Crystal record: IrZnIn2 (P63/mmc)

The starting structure is a calculated one from the Alexandria database (agm002360656).

How was it computed?
We optimised the atoms and lattice with plane-wave r2SCAN in our DFT code, keeping the symmetry. For comparison we relaxed it with PBEsol (our DFT code) and the machine-learned potential MACE-MPA-0.

Computing times, on virtual CPUs of a shared AMD EPYC server
Method | k-points | One run
r2SCAN (our DFT code) | 10×10×4 | 62 s on 1 CPU
r2SCAN (VASP) | 10×10×4 | not given
PBEsol (our DFT code) | 10×10×4 | 39 s on 1 CPU
r2SCAN+SOC (our DFT code) | 10×10×4 | 79 s on 2 CPUs
HSE06 (our DFT code) | 10×10×4 | 64 s on 8 CPUs
HSE12 (our DFT code) | 10×10×4 | 1.8 min on 8 CPUs
MACE-MPA-0 | n/a | under 1 s on 1 CPU
One run is the wall time to compute the 8-atom cell from scratch, at fixed geometry with those k-points, plus any analysis of its bands, orbitals and charges, which differs between methods.

The density of states is a broadened average over interpolated bands, and can be 20% or more from the value at the Fermi level itself.

Where are the atoms?
data_IrZnIn2
_symmetry_space_group_name_H-M 'P63/mmc'
_symmetry_Int_Tables_number 194
_cell_length_a 4.442
_cell_length_b 4.442
_cell_length_c 8.609
_cell_angle_alpha 90
_cell_angle_beta 90
_cell_angle_gamma 120
loop_
_atom_site_label
_atom_site_fract_x
_atom_site_fract_y
_atom_site_fract_z
Zn1 0 0 0.25
In1 0.6667 0.3333 0.0821
Ir1 0.3333 0.6667 0.25

What does the calculation predict?
Property | Method and value
Formation energy (eV/atom) | r2SCAN gives −0.235, PBEsol gives −0.146, MACE-MPA-0 gives −0.125
Volume per atom (Å³) | r2SCAN gives 18.39, PBEsol gives 18.14, MACE-MPA-0 gives 18.82
Bulk modulus (GPa) | PBEsol gives 129, MACE-MPA-0 gives 108
Density of states at E_F (states/eV per atom) | r2SCAN gives 0.21, PBEsol gives 0.22
Shear modulus (GPa) | PBEsol gives 44, MACE-MPA-0 gives 31
Debye temperature from elasticity (K) | PBEsol gives 252, MACE-MPA-0 gives 214
Highest phonon at Γ (cm⁻¹) | PBEsol gives 204, MACE-MPA-0 gives 185

It has no band gap in r2SCAN. It has none in HSE06 or HSE12 either.

What is known of its stability?
At 0 K, PBEsol finds no imaginary vibration at the zone centre.